Relaxed structures: Y2PtTe

Films of Y2PtTe with (11-20) faces were cut to different thicknesses. Each has the bulk's composition, and bare surfaces. Indices refer to the conventional cell of the ordered crystal (R-3m). The in-plane lattice was held at the bulk's, and all atoms relaxed.

Y2PtTe (R-3m), relaxed in PBEsol:
{"group": "R-3m", "cell": {"a": 4.089, "c": 21.615}, "sites": [["Pt", "3a", 0, 0, 0], ["Te", "3b", 0, 0, 0.5], ["Y", "6c", 0, 0, 0.2621]]}

Y2PtTe (R-3m), relaxed in r2SCAN+D3(BJ):
{"group": "R-3m", "cell": {"a": 4.124, "c": 21.688}, "sites": [["Pt", "3a", 0, 0, 0], ["Te", "3b", 0, 0, 0.5], ["Y", "6c", 0, 0, 0.2624]]}

The (11-20) surface of Y2PtTe (R-3m), 4.1 Å film, relaxed in r2SCAN:
8
Lattice="7.6491 -0.0161 0 -2.239 6.8334 0 0 0 15.0446" pbc="T T F"
Te 3.825 -0.008 6.145
Pt -1.12 3.417 6.43
Y 1.191 1.598 6.944
Y 4.219 5.22 6.944
Y 5.339 1.803 8.1
Y 0.072 5.014 8.1
Pt 0 0 8.615
Te 2.705 3.409 8.899

The (11-20) surface of Y2PtTe (R-3m), 4.1 Å film, relaxed in PBEsol:
8
Lattice="7.5818 -0.0003 0 -2.2054 6.7308 0 0 0 15.0446" pbc="T T F"
Te 3.791 0 6.205
Pt -1.103 3.365 6.403
Y 1.167 1.569 6.927
Y 4.209 5.162 6.927
Y 5.312 1.796 8.118
Y 0.064 4.934 8.118
Pt 0 0 8.642
Te 2.688 3.365 8.839

The (11-20) surface of Y2PtTe (R-3m), 4.1 Å film, relaxed in r2SCAN+D3(BJ):
8
Lattice="7.6113 -0.0119 0 -2.2243 6.7885 0 0 0 15.0446" pbc="T T F"
Te 3.806 -0.006 6.135
Pt -1.112 3.394 6.42
Y 1.188 1.587 6.938
Y 4.199 5.19 6.938
Y 5.311 1.795 8.107
Y 0.076 4.981 8.107
Pt 0 0 8.624
Te 2.694 3.388 8.91

The (11-20) surface of Y2PtTe (R-3m), 6.1 Å film, relaxed in r2SCAN:
12
Lattice="7.6491 -0.0161 0 -2.239 6.8334 0 0 0 17.0893" pbc="T T F"
Te 3.825 -0.008 6.241
Pt -1.12 3.417 6.545
Y 1.132 1.578 6.69
Y 4.278 5.24 6.69
Pt 0 0 8.545
Y 5.47 1.736 8.545
Te 2.705 3.409 8.545
Y -0.06 5.081 8.545
Y 1.132 1.578 10.399
Y 4.278 5.24 10.399
Pt -1.12 3.417 10.544
Te 3.825 -0.008 10.848

The (11-20) surface of Y2PtTe (R-3m), 6.1 Å film, relaxed in PBEsol:
12
Lattice="7.5818 -0.0003 0 -2.2054 6.7308 0 0 0 17.0893" pbc="T T F"
Te 3.791 0 6.287
Pt -1.103 3.365 6.558
Y 1.124 1.574 6.698
Y 4.253 5.156 6.698
Pt 0 0 8.545
Y 5.415 1.728 8.545
Te 2.688 3.365 8.545
Y -0.039 5.002 8.545
Y 1.124 1.574 10.391
Y 4.253 5.156 10.391
Pt -1.103 3.365 10.531
Te 3.791 0 10.803

The (11-20) surface of Y2PtTe (R-3m), 6.1 Å film, relaxed in r2SCAN+D3(BJ):
12
Lattice="7.6113 -0.0119 0 -2.2243 6.7885 0 0 0 17.0893" pbc="T T F"
Te 3.806 -0.006 6.236
Pt -1.112 3.394 6.538
Y 1.129 1.573 6.684
Y 4.258 5.204 6.684
Pt 0 0 8.545
Y 5.439 1.729 8.545
Te 2.694 3.388 8.545
Y -0.052 5.048 8.545
Y 1.129 1.573 10.406
Y 4.258 5.204 10.406
Pt -1.112 3.394 10.551
Te 3.806 -0.006 10.853

The (11-20) surface of Y2PtTe (R-3m), 8.2 Å film, relaxed in r2SCAN:
16
Lattice="7.6491 -0.0161 0 -2.239 6.8334 0 0 0 19.1339" pbc="T T F"
Te 3.825 -0.008 6.195
Pt -1.12 3.417 6.369
Y 1.159 1.62 6.825
Y 4.251 5.197 6.825
Y 5.458 1.772 8.313
Y -0.048 5.046 8.313
Pt 0 0 8.629
Te 2.705 3.409 8.63
Te 3.825 -0.008 10.504
Pt -1.12 3.417 10.505
Y 1.071 1.629 10.82
Y 4.339 5.188 10.82
Y 5.371 1.78 12.308
Y 0.039 5.037 12.308
Pt 0 0 12.765
Te 2.705 3.409 12.938

The (11-20) surface of Y2PtTe (R-3m), 8.2 Å film, relaxed in PBEsol:
16
Lattice="7.5818 -0.0003 0 -2.2054 6.7308 0 0 0 19.1339" pbc="T T F"
Te 3.791 0 6.248
Pt -1.103 3.365 6.393
Y 1.144 1.607 6.861
Y 4.233 5.123 6.861
Y 5.396 1.757 8.32
Y -0.02 4.974 8.32
Pt 0 0 8.668
Te 2.688 3.365 8.664
Te 3.791 0 10.47
Pt -1.103 3.365 10.466
Y 1.083 1.608 10.814
Y 4.293 5.122 10.814
Y 5.335 1.758 12.273
Y 0.041 4.973 12.273
Pt 0 0 12.741
Te 2.688 3.365 12.886

The (11-20) surface of Y2PtTe (R-3m), 8.2 Å film, relaxed in r2SCAN+D3(BJ):
16
Lattice="7.6113 -0.0119 0 -2.2243 6.7885 0 0 0 19.1339" pbc="T T F"
Te 3.806 -0.006 6.192
Pt -1.112 3.394 6.364
Y 1.155 1.612 6.822
Y 4.232 5.164 6.822
Y 5.427 1.763 8.317
Y -0.04 5.014 8.317
Pt 0 0 8.634
Te 2.694 3.388 8.638
Te 3.806 -0.006 10.496
Pt -1.112 3.394 10.5
Y 1.073 1.619 10.817
Y 4.314 5.157 10.817
Y 5.345 1.77 12.312
Y 0.042 5.007 12.312
Pt 0 0 12.769
Te 2.694 3.388 12.942
